Crystal record: CuZn2O3 (I-4m2)

This crystal was modelled from MgZn2O3 (I-4m2; itself made from ZnO by substitution) by replacing Mg by Cu.

VASP relaxed the cell in PBEsol, with PBE PAW potentials (O, Cu, Zn), a 520 eV cutoff, Gaussian smearing of 0.1 eV. That geometry also served for r2SCAN+rVV10 (VASP). A copy was also relaxed with the machine-learned potential MACE-MPA-0.

Computing times, on virtual CPUs of a shared server
Method | k-points | One run
PBEsol (VASP) | 11×11×11 | 3.3 min on 2 CPUs
r2SCAN+rVV10 (VASP) | 11×11×11 | 12 min on 8 CPUs
MACE-MPA-0 | n/a | under 1 s on 1 CPU
One run is the wall time to compute the 6-atom cell from scratch, at fixed geometry with those k-points, plus any analysis of its bands, orbitals and charges, which differs between methods.

PBEsol often misses the gap of magnetic compounds like this one. Bulk CuZn2O3 was computed with parallel spins. At its relaxed geometry under PBEsol, the lower of two antiparallel starts ends within 15 meV per magnetic atom, so the true order is left open.

The crystal is tetragonal (I-4m2). Its primitive cell in JSON:
{"lattice_angstrom": [[0.0, -3.1888, 0.0], [-3.1888, 0.0, 0.0], [1.5944, -1.5944, -6.8698]], "species": ["O", "O", "O", "Cu", "Zn", "Zn"], "fractional": [[0.25, 0.25, 0.5], [0.5827, 0.9173, 0.8346], [0.9173, 0.5827, 0.1654], [0.5, 0.5, 0.0], [0.8345, 0.1655, 0.3309], [0.1655, 0.8345, 0.6691]]}

Property | PBEsol | MACE-MPA-0 | r2SCAN+rVV10
Formation energy (eV/atom) | −1.102 | −1.193 | n/a
Spin moment per atom (μB) | 0.15 | n/a | 0.17
Volume per atom (Å³) | 11.64 | 12.28 | n/a
Bulk modulus (GPa) | n/a | 120 | n/a

It has no band gap in PBEsol, and the states at the Fermi level are mainly Cu d and O p.

At 0 K, MACE-MPA-0 finds no imaginary vibration in a supercell of 24 atoms.